Relaxed structures: In4Al2N5P

Biaxial strain was applied to In4Al2N5P in the (001) plane. Positive strain is tensile. Indices refer to the conventional cell of the ordered crystal (Cm). The atoms and the rest of the lattice relaxed, so that the only stress is the imposed one.

In4Al2N5P (Cm), +1.2% biaxial strain in the (001) plane, relaxed in PBEsol (VASP):
{"group": "Cm", "cell": {"a": 18.526, "b": 3.452, "c": 5.729, "beta": 91.73}, "sites": [["Al", "2a", 0.0988, 0, 0.023], ["Al", "2a", 0.2196, 0, 0.4323], ["In", "2a", 0.063, 0.5, 0.518], ["In", "2a", 0.2866, 0.5, 0.0089], ["In", "2a", 0.3863, 0.5, 0.5103], ["In", "2a", 0.449, 0, 0.0188], ["N", "2a", 0.0602, 0.5, 0.9114], ["N", "2a", 0.1166, 0, 0.3521], ["N", "2a", 0.2699, 0.5, 0.3816], ["N", "2a", 0.3935, 0.5, 0.8876], ["N", "2a", 0.4479, 0, 0.3986], ["P", "2a", 0.2088, 0, 0.8374]]}

In4Al2N5P (Cm), +2.4% biaxial strain in the (001) plane, relaxed in PBEsol (VASP):
{"group": "Cm", "cell": {"a": 18.746, "b": 3.493, "c": 5.681, "beta": 91.68}, "sites": [["Al", "2a", 0.2804, 0.5, 0.5676], ["Al", "2a", 0.4013, 0.5, 0.9772], ["In", "2a", 0.0511, 0.5, 0.9847], ["In", "2a", 0.1135, 0, 0.4927], ["In", "2a", 0.2132, 0, 0.9934], ["In", "2a", 0.4371, 0, 0.4841], ["N", "2a", 0.0522, 0.5, 0.6008], ["N", "2a", 0.1065, 0, 0.1112], ["N", "2a", 0.2301, 0, 0.6167], ["N", "2a", 0.3833, 0.5, 0.6456], ["N", "2a", 0.4399, 0, 0.0874], ["P", "2a", 0.2909, 0.5, 0.1585]]}

In4Al2N5P (Cm), +3.6% biaxial strain in the (001) plane, relaxed in PBEsol (VASP):
{"group": "Cm", "cell": {"a": 18.966, "b": 3.534, "c": 5.632, "beta": 91.64}, "sites": [["Al", "2a", 0.2803, 0.5, 0.5678], ["Al", "2a", 0.4013, 0.5, 0.9775], ["In", "2a", 0.0511, 0.5, 0.9881], ["In", "2a", 0.1133, 0, 0.4957], ["In", "2a", 0.2131, 0, 0.9959], ["In", "2a", 0.4372, 0, 0.4861], ["N", "2a", 0.0522, 0.5, 0.6], ["N", "2a", 0.1064, 0, 0.1098], ["N", "2a", 0.23, 0, 0.6151], ["N", "2a", 0.3833, 0.5, 0.6434], ["N", "2a", 0.44, 0, 0.0862], ["P", "2a", 0.2906, 0.5, 0.1544]]}

In4Al2N5P (Cm), +3.6% biaxial strain in the (001) plane, other dimensions held, relaxed in PBEsol (VASP):
{"group": "Cm", "cell": {"a": 18.966, "b": 3.534, "c": 5.778, "beta": 91.84}, "sites": [["Al", "2a", 0.2806, 0.5, 0.5657], ["Al", "2a", 0.401, 0.5, 0.9771], ["In", "2a", 0.0512, 0.5, 0.9846], ["In", "2a", 0.1132, 0, 0.4911], ["In", "2a", 0.2131, 0, 0.9917], ["In", "2a", 0.4375, 0, 0.4854], ["N", "2a", 0.0526, 0.5, 0.6025], ["N", "2a", 0.1066, 0, 0.1112], ["N", "2a", 0.2302, 0, 0.6182], ["N", "2a", 0.3833, 0.5, 0.6469], ["N", "2a", 0.4401, 0, 0.0876], ["P", "2a", 0.2905, 0.5, 0.158]]}
